K2Li3Br5 (C2/m)

The starting structure is a calculated one from the Alexandria database (agm002156933).

Method
HSE06: hybrid DFT (our DFT code), gave the structure
r2SCAN: meta-GGA DFT (our DFT code), relaxed for itself
MACE-MPA-0: machine-learned potential, relaxed for itself
SCAN+rVV10: meta-GGA DFT (VASP), at the HSE06 geometry

Computing times, on virtual CPUs of a shared AMD EPYC server
Method | k-points | One run
HSE06 (our DFT code) | 6×6×6 | 51 s on 6 CPUs
r2SCAN (our DFT code) | 6×6×6 | 69 s on 1 CPU
SCAN+rVV10 (VASP) | 6×6×6 | not given
r2SCAN+D4 (our DFT code) | 6×6×6 | 68 s on 2 CPUs
HISS (our DFT code) | 3×3×3 | 47 s on 1 CPU
MACE-MPA-0 | n/a | under 1 s on 1 CPU
One run is the wall time to compute the 10-atom cell from scratch, at fixed geometry with those k-points, plus any analysis of its bands, orbitals and charges, which differs between methods.

The formation energy's elemental references include the Br2 molecule. SCAN+rVV10 is the meta-GGA SCAN with nonlocal correlation for dispersion forces. SCAN+rVV10 typically makes a semiconductor's gap 0.8 eV too narrow.

Structure
The crystal is monoclinic, C2/m (No. 12), with a = 14.536 Å, b = 4.233 Å, c = 10.160 Å, β = 117.3°. Its sites are Li 2a (0, 0, 0), 4i (0.5628, 0, 0.3061); K 4i (0.1815, 0, 0.7439); Br 2d (0, 1/2, 1/2), 4i (0.1522, 0, 0.2949), 4i (0.3980, 0, 0.0693). K has 7 Br at 3.36 to 3.40 Å.

Properties
Property | Method and value
Band gap (eV) | HSE06 gives 5.67, r2SCAN gives 5.26, SCAN+rVV10 gives 5.14
Formation energy (eV/atom) | HSE06 gives −1.799, r2SCAN gives −1.926, MACE-MPA-0 gives −1.754
Volume per atom (Å³) | HSE06 gives 27.78, r2SCAN gives 27.25, MACE-MPA-0 gives 28.69
Bulk modulus (GPa) | MACE-MPA-0 gives 15
Harmonic-mean electron mass (m_e) | r2SCAN gives 0.373
Harmonic-mean hole mass (m_e) | r2SCAN gives 1.24
Shear modulus (GPa) | MACE-MPA-0 gives 8
Debye temperature from elasticity (K) | MACE-MPA-0 gives 183

In HSE06 the gap is direct.

Stability
At 0 K, PBEsol in our DFT code finds no imaginary vibration at the zone centre.